Ge7Si5 (Cm)

The starting structure is that of Ge (Fd-3m), with 5/12 of the Ge replaced by Si in one ordered arrangement.

Method
Structure relaxed by PBEsol in the program GPAW. Also run on that structure: the hybrid HSE06@PBE (GPAW) and GLLB-SC (GPAW). Relaxed separately: the machine-learned potential PET-OMat-S.

Computing times, on virtual CPUs of a shared server
Method | k-points | One run
PBEsol (GPAW) | 6×6×3 | 2.8 min on 2 CPUs
GLLB-SC (GPAW) | 6×6×3 | 4.9 min on 2 CPUs
HSE06@PBE (GPAW) | 4×4×1 | 2 min on 2 CPUs
PET-OMat-S | n/a | under 1 s on 1 CPU
One run is the wall time to compute the 12-atom cell from scratch, at fixed geometry with those k-points, plus any analysis of its bands, orbitals and charges, which differs between methods.

The HSE06@PBE k-mesh misses a band edge, which was reached by a step of 0.52 eV along the PBEsol bands.

Structure
The crystal is monoclinic (Cm). Its primitive cell in extended XYZ format, in Å:
12
Lattice="-1.9751 -6.539 0 1.9751 -6.539 0 0 4.7531 10.0742" pbc="T T T"
Si 0 -2.357 8.78
Si 0 -1.217 6.733
Si 0 -10.716 4.996
Si 0 -4.722 3.789
Si 0 -3.584 1.725
Ge 0 -8.334 10.034
Ge 0 -8.354 5.491
Ge 0 -7.098 3.379
Ge 0 -1.211 2.098
Ge 0 -10.683 0.461
Ge 0 -4.728 8.386
Ge 0 1.164 7.092

Properties
Property | Method and value
Band gap (eV) | PBEsol gives 0.44, HSE06@PBE gives 1.06, GLLB-SC gives 0.90
Formation energy (eV/atom) | PBEsol gives 0.017, PET-OMat-S gives 0.015
Volume per atom (Å³) | PBEsol gives 21.68, PET-OMat-S gives 22.24
Bulk modulus (GPa) | PET-OMat-S gives 70
Harmonic-mean hole mass (m_e) | PBEsol gives 0.13, GLLB-SC gives 0.15

In PBEsol the gap is indirect; the valence edge is mainly Ge p and Si p.

Stability
At 0 K, PET-OMat-S finds no imaginary vibration in a supercell of 48 atoms.